Relaxed structures: W3Ag

One point defect at a time was put into W3Ag: W vacancy; Ag-on-W antisite. The perfect cell has 32 atoms. Its lattice was held, and the atoms relaxed.

W3Ag (Pm-3m), relaxed in LDA (VASP):
{"group": "Pm-3m", "cell": {"a": 3.942}, "sites": [["Ag", "1b", 0.5, 0.5, 0.5], ["W", "3d", 0, 0, 0.5]]}

A neutral W vacancy in W3Ag (Pm-3m), 32-atom cell, relaxed in r2SCAN (our DFT code):
{"group": "P4/mmm", "cell": {"a": 7.979, "c": 7.979}, "sites": [["Ag", "4j", 0.2587, 0.2587, 0], ["Ag", "4k", 0.248, 0.248, 0.5], ["W", "1a", 0, 0, 0], ["W", "1b", 0, 0, 0.5], ["W", "1d", 0.5, 0.5, 0.5], ["W", "2e", 0, 0.5, 0.5], ["W", "2f", 0, 0.5, 0], ["W", "8s", 0, 0.2503, 0.2475], ["W", "8t", 0.2489, 0.5, 0.2534]]}

A neutral W vacancy in W3Ag (Pm-3m), 32-atom cell, relaxed in PBEsol (our DFT code):
{"group": "P4/mmm", "cell": {"a": 7.938, "c": 7.938}, "sites": [["Ag", "4j", 0.2574, 0.2574, 0], ["Ag", "4k", 0.2483, 0.2483, 0.5], ["W", "1a", 0, 0, 0], ["W", "1b", 0, 0, 0.5], ["W", "1d", 0.5, 0.5, 0.5], ["W", "2e", 0, 0.5, 0.5], ["W", "2f", 0, 0.5, 0], ["W", "8s", 0, 0.2505, 0.248], ["W", "8t", 0.2495, 0.5, 0.2524]]}

A neutral Ag-on-W antisite in W3Ag (Pm-3m), 32-atom cell, relaxed in r2SCAN (our DFT code):
{"group": "P4/mmm", "cell": {"a": 7.979, "c": 7.979}, "sites": [["Ag", "1c", 0.5, 0.5, 0], ["Ag", "4j", 0.254, 0.254, 0], ["Ag", "4k", 0.248, 0.248, 0.5], ["W", "1a", 0, 0, 0], ["W", "1b", 0, 0, 0.5], ["W", "1d", 0.5, 0.5, 0.5], ["W", "2e", 0, 0.5, 0.5], ["W", "2f", 0, 0.5, 0], ["W", "8s", 0, 0.25, 0.2484], ["W", "8t", 0.2458, 0.5, 0.256]]}

A neutral Ag-on-W antisite in W3Ag (Pm-3m), 32-atom cell, relaxed in PBEsol (our DFT code):
{"group": "P4/mmm", "cell": {"a": 7.938, "c": 7.938}, "sites": [["Ag", "1c", 0.5, 0.5, 0], ["Ag", "4j", 0.2532, 0.2532, 0], ["Ag", "4k", 0.2483, 0.2483, 0.5], ["W", "1a", 0, 0, 0], ["W", "1b", 0, 0, 0.5], ["W", "1d", 0.5, 0.5, 0.5], ["W", "2e", 0, 0.5, 0.5], ["W", "2f", 0, 0.5, 0], ["W", "8s", 0, 0.25, 0.2487], ["W", "8t", 0.246, 0.5, 0.2555]]}

A neutral Ag-on-W antisite in W3Ag (Pm-3m), 32-atom cell, relaxed in LDA (VASP):
{"group": "P4/mmm", "cell": {"a": 7.884, "c": 7.884}, "sites": [["Ag", "1c", 0.5, 0.5, 0], ["Ag", "4j", 0.2533, 0.2533, 0], ["Ag", "4k", 0.2483, 0.2483, 0.5], ["W", "1a", 0, 0, 0], ["W", "1b", 0, 0, 0.5], ["W", "1d", 0.5, 0.5, 0.5], ["W", "2e", 0, 0.5, 0.5], ["W", "2f", 0, 0.5, 0], ["W", "8s", 0, 0.2499, 0.2487], ["W", "8t", 0.246, 0.5, 0.2553]]}
